Relaxed structures: Ga

Hydrostatic pressure was applied to Ga. The atoms and the lattice relaxed at each pressure.

Ga (Cmcm), at 3 GPa, relaxed in PBEsol (GPAW):
{"group": "Cmcm", "cell": {"a": 2.697, "b": 8.522, "c": 3.015}, "sites": [["Ga", "4c", 0, 0.1317, 0.75]]}

Ga (Cmcm), at 3 GPa, relaxed in HSE06 (our DFT code) (doubtful: it relaxed to a cell whose proportions differ from the given one's by over 8%):
{"group": "Cmcm", "cell": {"a": 2.73, "b": 8.043, "c": 3.225}, "sites": [["Ga", "4c", 0, 0.1334, 0.75]]}

Ga (Cmcm), at 6 GPa, relaxed in PBEsol (GPAW) (doubtful):
{"group": "Cmcm", "cell": {"a": 2.673, "b": 7.879, "c": 3.187}, "sites": [["Ga", "4c", 0, 0.133, 0.75]]}

Ga (Cmcm), at 6 GPa, relaxed in r2SCAN (our DFT code):
{"group": "Cmcm", "cell": {"a": 2.668, "b": 7.809, "c": 3.216}, "sites": [["Ga", "4c", 0, 0.1332, 0.75]]}

Ga (Cmcm), at 6 GPa, relaxed in HSE06 (our DFT code):
{"group": "Cmcm", "cell": {"a": 2.693, "b": 7.968, "c": 3.174}, "sites": [["Ga", "4c", 0, 0.1333, 0.75]]}

Ga (Cmcm), at 9 GPa, relaxed in PBEsol (GPAW) (doubtful):
{"group": "Cmcm", "cell": {"a": 2.645, "b": 7.84, "c": 3.138}, "sites": [["Ga", "4c", 0, 0.1328, 0.75]]}

Ga (Cmcm), at 9 GPa, relaxed in r2SCAN (our DFT code):
{"group": "Cmcm", "cell": {"a": 2.637, "b": 7.773, "c": 3.165}, "sites": [["Ga", "4c", 0, 0.1331, 0.75]]}

Ga (Cmcm), at 9 GPa, relaxed in HSE06 (our DFT code):
{"group": "Cmcm", "cell": {"a": 2.662, "b": 7.907, "c": 3.131}, "sites": [["Ga", "4c", 0, 0.1331, 0.75]]}

Ga (Cmcm), at 12 GPa, relaxed in PBEsol (GPAW) (doubtful):
{"group": "Cmcm", "cell": {"a": 2.611, "b": 8.336, "c": 2.898}, "sites": [["Ga", "4c", 0, 0.1312, 0.75]]}

Ga (Cmcm), at 12 GPa, relaxed in r2SCAN (our DFT code):
{"group": "Cmcm", "cell": {"a": 2.603, "b": 8.192, "c": 2.944}, "sites": [["Ga", "4c", 0, 0.132, 0.75]]}

Ga (Cmcm), at 12 GPa, relaxed in HSE06 (our DFT code) (doubtful: it relaxed to a cell whose proportions differ from the given one's by over 8%):
{"group": "Cmcm", "cell": {"a": 2.613, "b": 8.779, "c": 2.775}, "sites": [["Ga", "4c", 0, 0.131, 0.75]]}

Ga (Cmcm), at 12 GPa, relaxed in LDA (CP2K):
{"group": "Cmcm", "cell": {"a": 2.579, "b": 8.179, "c": 2.898}, "sites": [["Ga", "4c", 0, 0.1312, 0.75]]}
